Relaxed structures: Ba2MnMoO6

Biaxial strain was applied to Ba2MnMoO6 in the (001) plane. Positive strain is tensile. The atoms and the rest of the lattice relaxed, so that the only stress is the imposed one.

Ba2MnMoO6 (Fm-3m), +1.5% biaxial strain in the (001) plane, spin-polarized, relaxed in PBEsol (VASP):
{"group": "I4/mmm", "cell": {"a": 5.758, "c": 7.855}, "sites": [["Ba", "4d", 0, 0.5, 0.25], ["Mn", "2a", 0, 0, 0], ["Mo", "2b", 0, 0, 0.5], ["O", "4e", 0, 0, 0.2505], ["O", "8h", 0.24, 0.24, 0.5]]}

Ba2MnMoO6 (Fm-3m), +3% biaxial strain in the (001) plane, spin-polarized, relaxed in PBEsol (VASP):
{"group": "I4/mmm", "cell": {"a": 5.843, "c": 7.821}, "sites": [["Ba", "4d", 0, 0.5, 0.25], ["Mn", "2a", 0, 0, 0], ["Mo", "2b", 0, 0, 0.5], ["O", "4e", 0, 0, 0.251], ["O", "8h", 0.2364, 0.2364, 0.5]]}

Ba2MnMoO6 (Fm-3m), +4.5% biaxial strain in the (001) plane, spin-polarized, relaxed in PBEsol (VASP):
{"group": "I4/mmm", "cell": {"a": 5.928, "c": 7.768}, "sites": [["Ba", "4d", 0, 0.5, 0.25], ["Mn", "2a", 0, 0, 0], ["Mo", "2b", 0, 0, 0.5], ["O", "4e", 0, 0, 0.2504], ["O", "8h", 0.2337, 0.2337, 0.5]]}

Ba2MnMoO6 (Fm-3m), +4.5% biaxial strain in the (001) plane, other dimensions held, spin-polarized, relaxed in PBEsol (VASP):
{"group": "I4/mmm", "cell": {"a": 5.928, "c": 8.022}, "sites": [["Ba", "4d", 0, 0.5, 0.25], ["Mn", "2a", 0, 0, 0], ["Mo", "2b", 0, 0, 0.5], ["O", "4e", 0, 0, 0.2573], ["O", "8h", 0.2323, 0.2323, 0.5]]}
